Relaxed structures: Ga2Al2N3As

Biaxial strain was applied to Ga2Al2N3As in the (0001) plane. Positive strain is tensile. Indices refer to the conventional cell of the ordered crystal (P3m1). The atoms and the rest of the lattice relaxed, so that the only stress is the imposed one.

Ga2Al2N3As (P3m1), relaxed in r2SCAN (our DFT code):
{"group": "P3m1", "cell": {"a": 3.318, "c": 11.112}, "sites": [["Al", "1a", 0, 0, 0.2051], ["Al", "1c", "2/3", "1/3", 0.9907], ["As", "1a", 0, 0, 0.4279], ["Ga", "1a", 0, 0, 0.768], ["Ga", "1c", "2/3", "1/3", 0.5417], ["N", "1a", 0, 0, 0.947], ["N", "1c", "2/3", "1/3", 0.1622], ["N", "1c", "2/3", "1/3", 0.7174]]}

Ga2Al2N3As (P3m1), relaxed in PBEsol (our DFT code):
{"group": "P3m1", "cell": {"a": 3.297, "c": 11.21}, "sites": [["Al", "1a", 0, 0, 0.2041], ["Al", "1c", "2/3", "1/3", 0.9906], ["As", "1a", 0, 0, 0.4258], ["Ga", "1a", 0, 0, 0.7692], ["Ga", "1c", "2/3", "1/3", 0.544], ["N", "1a", 0, 0, 0.9467], ["N", "1c", "2/3", "1/3", 0.1613], ["N", "1c", "2/3", "1/3", 0.7182]]}

Ga2Al2N3As (P3m1), relaxed in rMS-RPBEl (VASP):
{"group": "P3m1", "cell": {"a": 3.321, "c": 11.256}, "sites": [["Al", "1a", 0, 0, 0.204], ["Al", "1c", "2/3", "1/3", 0.9905], ["As", "1a", 0, 0, 0.4267], ["Ga", "1a", 0, 0, 0.7689], ["Ga", "1c", "2/3", "1/3", 0.5436], ["N", "1a", 0, 0, 0.947], ["N", "1c", "2/3", "1/3", 0.1613], ["N", "1c", "2/3", "1/3", 0.7179]]}

Ga2Al2N3As (P3m1), relaxed in HSE06 (our DFT code):
{"group": "P3m1", "cell": {"a": 3.322, "c": 11.075}, "sites": [["Al", "1a", 0, 0, 0.205], ["Al", "1c", "2/3", "1/3", 0.9907], ["As", "1a", 0, 0, 0.4281], ["Ga", "1a", 0, 0, 0.7679], ["Ga", "1c", "2/3", "1/3", 0.5413], ["N", "1a", 0, 0, 0.947], ["N", "1c", "2/3", "1/3", 0.1623], ["N", "1c", "2/3", "1/3", 0.7178]]}

Ga2Al2N3As (P3m1), +1% biaxial strain in the (0001) plane, relaxed in r2SCAN (our DFT code):
{"group": "P3m1", "cell": {"a": 3.351, "c": 11.03}, "sites": [["Al", "1a", 0, 0, 0.2045], ["Al", "1c", "2/3", "1/3", 0.9903], ["As", "1a", 0, 0, 0.4289], ["Ga", "1a", 0, 0, 0.7673], ["Ga", "1c", "2/3", "1/3", 0.5407], ["N", "1a", 0, 0, 0.9476], ["N", "1c", "2/3", "1/3", 0.1627], ["N", "1c", "2/3", "1/3", 0.718]]}

Ga2Al2N3As (P3m1), +1% biaxial strain in the (0001) plane, relaxed in PBEsol (our DFT code):
{"group": "P3m1", "cell": {"a": 3.33, "c": 11.136}, "sites": [["Al", "1a", 0, 0, 0.2028], ["Al", "1c", "2/3", "1/3", 0.9901], ["As", "1a", 0, 0, 0.4266], ["Ga", "1a", 0, 0, 0.7687], ["Ga", "1c", "2/3", "1/3", 0.5435], ["N", "1a", 0, 0, 0.9475], ["N", "1c", "2/3", "1/3", 0.1617], ["N", "1c", "2/3", "1/3", 0.719]]}

Ga2Al2N3As (P3m1), +1% biaxial strain in the (0001) plane, relaxed in rMS-RPBEl (VASP):
{"group": "P3m1", "cell": {"a": 3.354, "c": 11.183}, "sites": [["Al", "1a", 0, 0, 0.2028], ["Al", "1c", "2/3", "1/3", 0.99], ["As", "1a", 0, 0, 0.4276], ["Ga", "1a", 0, 0, 0.7688], ["Ga", "1c", "2/3", "1/3", 0.543], ["N", "1a", 0, 0, 0.9478], ["N", "1c", "2/3", "1/3", 0.1615], ["N", "1c", "2/3", "1/3", 0.7185]]}

Ga2Al2N3As (P3m1), +1% biaxial strain in the (0001) plane, relaxed in HSE06 (our DFT code):
{"group": "P3m1", "cell": {"a": 3.355, "c": 11.009}, "sites": [["Al", "1a", 0, 0, 0.2038], ["Al", "1c", "2/3", "1/3", 0.9902], ["As", "1a", 0, 0, 0.4288], ["Ga", "1a", 0, 0, 0.7675], ["Ga", "1c", "2/3", "1/3", 0.5408], ["N", "1a", 0, 0, 0.9477], ["N", "1c", "2/3", "1/3", 0.1625], ["N", "1c", "2/3", "1/3", 0.7187]]}

Ga2Al2N3As (P3m1), +2% biaxial strain in the (0001) plane, relaxed in r2SCAN (our DFT code):
{"group": "P3m1", "cell": {"a": 3.384, "c": 10.955}, "sites": [["Al", "1a", 0, 0, 0.2036], ["Al", "1c", "2/3", "1/3", 0.9899], ["As", "1a", 0, 0, 0.4298], ["Ga", "1a", 0, 0, 0.767], ["Ga", "1c", "2/3", "1/3", 0.5399], ["N", "1a", 0, 0, 0.9482], ["N", "1c", "2/3", "1/3", 0.1629], ["N", "1c", "2/3", "1/3", 0.7188]]}

Ga2Al2N3As (P3m1), +2% biaxial strain in the (0001) plane, relaxed in PBEsol (our DFT code):
{"group": "P3m1", "cell": {"a": 3.363, "c": 11.036}, "sites": [["Al", "1a", 0, 0, 0.2019], ["Al", "1c", "2/3", "1/3", 0.9895], ["As", "1a", 0, 0, 0.4279], ["Ga", "1a", 0, 0, 0.7679], ["Ga", "1c", "2/3", "1/3", 0.5425], ["N", "1a", 0, 0, 0.9484], ["N", "1c", "2/3", "1/3", 0.1623], ["N", "1c", "2/3", "1/3", 0.7196]]}

Ga2Al2N3As (P3m1), +2% biaxial strain in the (0001) plane, relaxed in rMS-RPBEl (VASP):
{"group": "P3m1", "cell": {"a": 3.388, "c": 11.087}, "sites": [["Al", "1a", 0, 0, 0.2022], ["Al", "1c", "2/3", "1/3", 0.9895], ["As", "1a", 0, 0, 0.4289], ["Ga", "1a", 0, 0, 0.7684], ["Ga", "1c", "2/3", "1/3", 0.5417], ["N", "1a", 0, 0, 0.9485], ["N", "1c", "2/3", "1/3", 0.162], ["N", "1c", "2/3", "1/3", 0.7189]]}

Ga2Al2N3As (P3m1), +2% biaxial strain in the (0001) plane, relaxed in HSE06 (our DFT code):
{"group": "P3m1", "cell": {"a": 3.388, "c": 10.937}, "sites": [["Al", "1a", 0, 0, 0.2026], ["Al", "1c", "2/3", "1/3", 0.9897], ["As", "1a", 0, 0, 0.4295], ["Ga", "1a", 0, 0, 0.7672], ["Ga", "1c", "2/3", "1/3", 0.5403], ["N", "1a", 0, 0, 0.9484], ["N", "1c", "2/3", "1/3", 0.1626], ["N", "1c", "2/3", "1/3", 0.7196]]}

Ga2Al2N3As (P3m1), +3% biaxial strain in the (0001) plane, relaxed in r2SCAN (our DFT code):
{"group": "P3m1", "cell": {"a": 3.417, "c": 10.878}, "sites": [["Al", "1a", 0, 0, 0.2026], ["Al", "1c", "2/3", "1/3", 0.9893], ["As", "1a", 0, 0, 0.4306], ["Ga", "1a", 0, 0, 0.7667], ["Ga", "1c", "2/3", "1/3", 0.5392], ["N", "1a", 0, 0, 0.9489], ["N", "1c", "2/3", "1/3", 0.1631], ["N", "1c", "2/3", "1/3", 0.7198]]}

Ga2Al2N3As (P3m1), +3% biaxial strain in the (0001) plane, relaxed in PBEsol (our DFT code):
{"group": "P3m1", "cell": {"a": 3.396, "c": 10.936}, "sites": [["Al", "1a", 0, 0, 0.2009], ["Al", "1c", "2/3", "1/3", 0.9889], ["As", "1a", 0, 0, 0.429], ["Ga", "1a", 0, 0, 0.7672], ["Ga", "1c", "2/3", "1/3", 0.5415], ["N", "1a", 0, 0, 0.9493], ["N", "1c", "2/3", "1/3", 0.1628], ["N", "1c", "2/3", "1/3", 0.7205]]}

Ga2Al2N3As (P3m1), +3% biaxial strain in the (0001) plane, relaxed in rMS-RPBEl (VASP):
{"group": "P3m1", "cell": {"a": 3.421, "c": 10.982}, "sites": [["Al", "1a", 0, 0, 0.2014], ["Al", "1c", "2/3", "1/3", 0.9891], ["As", "1a", 0, 0, 0.4301], ["Ga", "1a", 0, 0, 0.7666], ["Ga", "1c", "2/3", "1/3", 0.5408], ["N", "1a", 0, 0, 0.9492], ["N", "1c", "2/3", "1/3", 0.1629], ["N", "1c", "2/3", "1/3", 0.7198]]}

Ga2Al2N3As (P3m1), +3% biaxial strain in the (0001) plane, relaxed in HSE06 (our DFT code):
{"group": "P3m1", "cell": {"a": 3.422, "c": 10.859}, "sites": [["Al", "1a", 0, 0, 0.2014], ["Al", "1c", "2/3", "1/3", 0.9891], ["As", "1a", 0, 0, 0.4302], ["Ga", "1a", 0, 0, 0.767], ["Ga", "1c", "2/3", "1/3", 0.5397], ["N", "1a", 0, 0, 0.9492], ["N", "1c", "2/3", "1/3", 0.1628], ["N", "1c", "2/3", "1/3", 0.7207]]}

Ga2Al2N3As (P3m1), +3% biaxial strain in the (0001) plane, other dimensions held, relaxed in r2SCAN (our DFT code):
{"group": "P3m1", "cell": {"a": 3.417, "c": 11.114}, "sites": [["Al", "1a", 0, 0, 0.2041], ["Al", "1c", "2/3", "1/3", 0.9902], ["As", "1a", 0, 0, 0.4309], ["Ga", "1a", 0, 0, 0.7672], ["Ga", "1c", "2/3", "1/3", 0.5401], ["N", "1a", 0, 0, 0.9473], ["N", "1c", "2/3", "1/3", 0.1622], ["N", "1c", "2/3", "1/3", 0.7179]]}

Ga2Al2N3As (P3m1), +3% biaxial strain in the (0001) plane, other dimensions held, relaxed in PBEsol (our DFT code):
{"group": "P3m1", "cell": {"a": 3.396, "c": 11.212}, "sites": [["Al", "1a", 0, 0, 0.2023], ["Al", "1c", "2/3", "1/3", 0.9898], ["As", "1a", 0, 0, 0.4293], ["Ga", "1a", 0, 0, 0.7681], ["Ga", "1c", "2/3", "1/3", 0.5428], ["N", "1a", 0, 0, 0.9475], ["N", "1c", "2/3", "1/3", 0.1615], ["N", "1c", "2/3", "1/3", 0.7187]]}

Ga2Al2N3As (P3m1), +3% biaxial strain in the (0001) plane, other dimensions held, relaxed in rMS-RPBEl (VASP):
{"group": "P3m1", "cell": {"a": 3.421, "c": 11.258}, "sites": [["Al", "1a", 0, 0, 0.2021], ["Al", "1c", "2/3", "1/3", 0.9896], ["As", "1a", 0, 0, 0.4302], ["Ga", "1a", 0, 0, 0.7689], ["Ga", "1c", "2/3", "1/3", 0.5423], ["N", "1a", 0, 0, 0.9478], ["N", "1c", "2/3", "1/3", 0.1608], ["N", "1c", "2/3", "1/3", 0.7184]]}

Ga2Al2N3As (P3m1), +3% biaxial strain in the (0001) plane, other dimensions held, relaxed in HSE06 (our DFT code):
{"group": "P3m1", "cell": {"a": 3.422, "c": 11.076}, "sites": [["Al", "1a", 0, 0, 0.2031], ["Al", "1c", "2/3", "1/3", 0.99], ["As", "1a", 0, 0, 0.4306], ["Ga", "1a", 0, 0, 0.7674], ["Ga", "1c", "2/3", "1/3", 0.5404], ["N", "1a", 0, 0, 0.9476], ["N", "1c", "2/3", "1/3", 0.162], ["N", "1c", "2/3", "1/3", 0.7188]]}
